Sc2GeS (R-3m)

The starting structure is a calculated one from the Alexandria database (agm003636305).

How was it computed?
We optimised the atoms and lattice with plane-wave r2SCAN in our DFT code, keeping the symmetry. For comparison we relaxed it with PBEsol (our DFT code).

Computing times, on virtual CPUs of a shared AMD EPYC server
Method | k-points | One run
r2SCAN (our DFT code) | 11×11×11 | 37 s on 1 CPU
PBEsol (our DFT code) | 11×11×11 | 23 s on 1 CPU
SCAN (VASP) | 11×11×11 | not given
HSE06 (our DFT code) | 9×9×9 | 24 s on 6 CPUs
One run is the wall time to compute the 4-atom cell from scratch, at fixed geometry with those k-points, plus any analysis of its bands, orbitals and charges, which differs between methods.

The formation energy's elemental references include the S8 molecule. The plasma energy is the unscreened one, from the bands' slopes on the Fermi surface, which was sampled on a fine grid of its own, and not on the k-mesh. It is not the plasmon's energy, which is shifted by transitions between bands. Among metals that have been measured, Drude fits to optical data mostly come within 10% of such values for simple and noble metals. They are up to about 40% lower for transition metals and their compounds, and lower still for strongly correlated ones. The mean over directions is a root mean square. The resistivity is only the part that phonons cause in a perfect, ordered crystal, by the Boltzmann equation with harmonic phonons and no thermal expansion. In tests, half of 74 compounds measured 1.1 to 2 times r2SCAN's value, or 1.2 to 2.1 times PBEsol's, in part from their defects. A quarter measured more, carbides often several times as much, and a few about a third less than was computed. The mean over directions is the inverse of the mean conductivity, and is near a polycrystal's value.

Where are the atoms?
The crystal is trigonal (R-3m). Its primitive cell in extended XYZ format, in Å:
4
Lattice="1.8902 3.2739 0 -1.8902 3.2739 0 0 -2.1826 6.2947" pbc="T T T"
S 0 2.183 3.147
Sc 0 0 4.725
Sc 0 4.365 1.57
Ge 0 0 0

What does the calculation predict?
Formation energy (eV/atom): r2SCAN gives −1.548, PBEsol gives −1.428
Volume per atom (Å³): r2SCAN gives 19.48, PBEsol gives 18.65
Resistivity from phonons at 300 K (mean over directions), in μΩ cm: r2SCAN gives 26.0, PBEsol gives 34.3
Drude plasma energy (mean over directions), in eV: r2SCAN gives 2.85, PBEsol gives 2.98

It has no band gap in r2SCAN, and the states at the Fermi level are mainly Sc d and Ge p. It has none in HSE06 either.

What is known of its stability?
At 0 K, r2SCAN finds no imaginary vibration in a supercell of 256 atoms.